Crystal record: ScPdAgZn (F-43m)

ScPdAgZn was derived from ScPdAuZn (F-43m) by replacing Au by Ag.

r2SCAN: meta-GGA DFT (our DFT code), gave the structure
HSE06: hybrid DFT (our DFT code), relaxed for itself

Computing times, on virtual CPUs of a shared Intel Xeon server
Method | k-points | One run
r2SCAN (our DFT code) | 11×11×11 | 62 s on 1 CPU
mBEEF (VASP) | 11×11×11 | not given
LAK (VASP) | 11×11×11 | not given
HSE03+SOC (our DFT code) | 9×9×9 | 2.8 min on 16 CPUs
HSE06 (our DFT code) | 9×9×9 | 56 s on 6 CPUs
One run is the wall time to compute the 4-atom cell from scratch, at fixed geometry with those k-points, plus any analysis of its bands, orbitals and charges, which differs between methods.

The plasma energy is the unscreened one, from the bands' slopes on the Fermi surface, which was sampled on a fine grid of its own, and not on the k-mesh. It is not the plasmon's energy, which is shifted by transitions between bands. Among metals that have been measured, Drude fits to optical data mostly come within 10% of such values for simple and noble metals. They are up to about 40% lower for transition metals and their compounds, and lower still for strongly correlated ones. The product ρλ of resistivity and mean free path follows from the Fermi surface alone, which was sampled on a fine grid of its own, and not on the k-mesh. It assumes one mean free path λ for all electrons, and gives neither ρ nor λ by itself. The smaller it is, the less resistivity a thin film's or wire's surfaces add. As a guide to real films it is rough: among metals that have been measured, fits to resistivity against thickness match it for some, and are larger for most, at times tenfold. HSE06 tends to make a metal's bands too wide and its moments too large, so a GGA is often nearer to measurement.

data_ScPdAgZn
_symmetry_space_group_name_H-M 'F-43m'
_symmetry_Int_Tables_number 216
_cell_length_a 6.422
_cell_length_b 6.422
_cell_length_c 6.422
_cell_angle_alpha 90
_cell_angle_beta 90
_cell_angle_gamma 90
loop_
_atom_site_label
_atom_site_fract_x
_atom_site_fract_y
_atom_site_fract_z
Sc1 0 0 0
Zn1 0 0 0.5
Pd1 0.25 0.25 0.25
Ag1 0.25 0.25 0.75

At 0 K, PBEsol in our DFT code finds an imaginary vibration in a supercell of 256 atoms, which may only come from too few k-points, though HSE06 finds no imaginary vibration at the zone centre.

Formation energy (eV/atom): r2SCAN gives −0.503, HSE06 gives −0.566
Volume per atom (Å³): r2SCAN gives 16.56, HSE06 gives 16.88
Drude plasma energy (mean over directions), in eV: r2SCAN gives 6.04
Resistivity times mean free path, ρλ (mean over directions), in 10⁻¹⁶ Ω m²: r2SCAN gives 9.38

It has no band gap in r2SCAN. It has none in HSE03+SOC or HSE06 either.